Computed properties of In3GaSb4 (P-43m)

This crystal was built from InSb (F-43m) by replacing 25% of the In by Ga in an ordered pattern.

We optimised the atoms and lattice with plane-wave PBE in VASP, keeping the symmetry. For comparison we relaxed it with the machine-learned potential PET-OMat-S+D3(BJ) and LDA (GPAW).

Computing times, on virtual CPUs of a shared server
Method | k-points | One run
PBE (VASP) | 4×4×4 | not given
LDA (GPAW) | 4×4×4 | 73 s on 2 CPUs
PET-OMat-S+D3(BJ) | n/a | under 1 s on 1 CPU
One run is the wall time to compute the 8-atom cell from scratch, at fixed geometry with those k-points, plus any analysis of its bands, orbitals and charges, which differs between methods.

The crystal is cubic (P-43m). Its primitive cell in fractional coordinates:
a, b, c = 6.533, 6.533, 6.533 Å; α, β, γ = 90°, 90°, 90°
Ga 0 0 0
In 0 0.5 0.5
In 0.5 0 0.5
In 0.5 0.5 0
Sb 0.7587 0.2413 0.7587
Sb 0.7587 0.7587 0.2413
Sb 0.2413 0.2413 0.2413
Sb 0.2413 0.7587 0.7587

In has 4 Sb at 2.86 Å; Ga has 4 Sb at 2.73 Å.

Formation energy (eV/atom): PBE gives −0.122, PET-OMat-S+D3(BJ) gives −0.036, LDA gives −0.096
Volume per atom (Å³): PBE gives 34.85, PET-OMat-S+D3(BJ) gives 33.44, LDA gives 31.74
Bulk modulus (GPa): PBE gives 38, PET-OMat-S+D3(BJ) gives 44

It has no band gap in PBE.

At 0 K, PET-OMat-S+D3(BJ) finds no imaginary vibration in a supercell of 64 atoms. Its PBE energy of mixing from InSb and GaSb in the F-43m structure is +10 meV/atom.